Crystal record: AgCdVO4 (Pnma)

The starting structure is Materials Project mp-541708.

VASP relaxed the atoms and the lattice in PBE+U, with PBE PAW potentials (O, V_pv, Ag, Cd), a 520 eV cutoff, Gaussian smearing of 0.05 eV, U = 3.25 eV on V d and 2×3×4 k-points along the computed cell's own vectors. r2SCAN was run once at that geometry, with no U, from the same starting spins. The spins are collinear and spin–orbit coupling is left out, so no moment has an orbital part. An atom's moment is the part within a sphere round it, so the atoms' moments needn't add up to the cell's.

Computing times, on virtual CPUs of a shared Intel Xeon server
Method | k-points | Work | Runs | Total CPU time
PBE+U (VASP) | 2×3×4 | 1 cell of 28 atoms, relaxed | 4 | 2 h
r2SCAN (VASP) | 2×3×4 | 1 cell of 28 atoms, fixed geometry | 1 | 58 min
A total includes any relaxation, mostly from another method's geometry, and further runs for band edges, spin states, other properties or references, whose cells and meshes can differ.

The PBE+U formation energy is against the pure elements, each relaxed by the same method but with no U on V. It includes the fitted corrections of Wang et al. (2021) that the Materials Project uses: −0.687 eV for each O and −1.700 eV for each V. In a test on known compounds, such values lay typically 0.05 eV per atom from measured enthalpies, and over 0.18 in one case of ten. It doesn't show whether the crystal is stable against other compounds.

Net spin moment of the 28-atom cell: PBE+U gives 0.00 μB, r2SCAN gives 0.01 μB
Formation energy: PBE+U gives −1.701 eV/atom
Volume: PBE+U gives 14.07 Å³ per atom

In PBE+U the state given has no atom with a moment of 0.1 μB or more, and a gap at the computed k-points. Its spins started with sizes of 3 μB on V. The crystal was first relaxed from a start with parallel spins, and two other patterns of signs were then tried at that geometry. Both ended with much the same moments as the first. An order that wasn't tried may lie lower. The relaxation kept the symmetry of the atoms and their starting spins. Any distortions of under 0.02 Å were then averaged out.

The crystal is orthorhombic, Pnma (No. 62), with a = 10.063 Å, b = 7.072 Å, c = 5.536 Å. These and the sites are of the conventional cell, and the computed one has 28 atoms.

Element | Site | Position | Spin moment in PBE+U (μB) | Spin moment in r2SCAN (μB)
O | 4c | 0.3562, 1/4, 0.4386 | 0.00 | 0.00
O | 4c | 0.1260, 1/4, 0.7934 | 0.00 | 0.00
O | 8d | 0.1172, 0.0516, 0.3445 | 0.00 | 0.00
V | 4c | 0.1788, 1/4, 0.4879 | 0.00 | 0.00
Ag | 4c | 0.3469, 1/4, 0.0016 | 0.00 | 0.00
Cd | 4a | 0, 0, 0 | 0.00 | 0.00

The measured lattice constant a is 9.7859 Å (Crystallography Open Database entry 2002678, 1995), while PBE+U gives 10.063 Å. The measured lattice constant b is 6.9939 Å (Crystallography Open Database entry 2002678, 1995), while PBE+U gives 7.072 Å. The measured lattice constant c is 5.4391 Å (Crystallography Open Database entry 2002678, 1995), while PBE+U gives 5.536 Å.